Relaxed structures: PtPd2NiGe4

Biaxial strain was applied to PtPd2NiGe4 in the (001) plane. Positive strain is tensile. Indices refer to the conventional cell of the ordered crystal (Pm). The atoms and the rest of the lattice relaxed, so that the only stress is the imposed one.

PtPd2NiGe4 (Pm), -1.5% biaxial strain in the (001) plane, relaxed in PBE (VASP):
{"group": "Pm", "cell": {"a": 5.606, "b": 3.578, "c": 6.29, "beta": 90.08}, "sites": [["Ge", "1a", 0.1743, 0, 0.4075], ["Ge", "1a", 0.7027, 0, 0.091], ["Ge", "1b", 0.3119, 0.5, 0.9277], ["Ge", "1b", 0.8182, 0.5, 0.5717], ["Ni", "1b", 0.9969, 0.5, 0.1947], ["Pd", "1a", 0.0036, 0, 0.8128], ["Pd", "1b", 0.4935, 0.5, 0.3043], ["Pt", "1a", 0.4988, 0, 0.6902]]}

PtPd2NiGe4 (Pm), -3% biaxial strain in the (001) plane, relaxed in PBE (VASP):
{"group": "Pm", "cell": {"a": 5.521, "b": 3.524, "c": 6.409, "beta": 90.12}, "sites": [["Ge", "1a", 0.1733, 0, 0.4106], ["Ge", "1a", 0.7044, 0, 0.0889], ["Ge", "1b", 0.3125, 0.5, 0.9313], ["Ge", "1b", 0.8184, 0.5, 0.5687], ["Ni", "1b", 0.9971, 0.5, 0.1951], ["Pd", "1a", 0.0027, 0, 0.8119], ["Pd", "1b", 0.4937, 0.5, 0.3032], ["Pt", "1a", 0.498, 0, 0.6903]]}

PtPd2NiGe4 (Pm), -4.5% biaxial strain in the (001) plane, relaxed in PBE (VASP):
{"group": "Pm", "cell": {"a": 5.435, "b": 3.469, "c": 6.544, "beta": 90.15}, "sites": [["Ge", "1a", 0.1725, 0, 0.4138], ["Ge", "1a", 0.7065, 0, 0.0867], ["Ge", "1b", 0.3126, 0.5, 0.9349], ["Ge", "1b", 0.818, 0.5, 0.5659], ["Ni", "1b", 0.9977, 0.5, 0.1961], ["Pd", "1a", 0.0013, 0, 0.8106], ["Pd", "1b", 0.4944, 0.5, 0.3016], ["Pt", "1a", 0.4969, 0, 0.6905]]}

PtPd2NiGe4 (Pm), -4.5% biaxial strain in the (001) plane, other dimensions held, relaxed in PBE (VASP):
{"group": "Pm", "cell": {"a": 5.435, "b": 3.469, "c": 6.181, "beta": 90.02}, "sites": [["Ge", "1a", 0.1683, 0, 0.4075], ["Ge", "1a", 0.6975, 0, 0.0896], ["Ge", "1b", 0.3162, 0.5, 0.9312], ["Ge", "1b", 0.8258, 0.5, 0.5688], ["Ni", "1b", 0.9926, 0.5, 0.1904], ["Pd", "1a", 0.0067, 0, 0.8157], ["Pd", "1b", 0.4904, 0.5, 0.3085], ["Pt", "1a", 0.5024, 0, 0.6882]]}
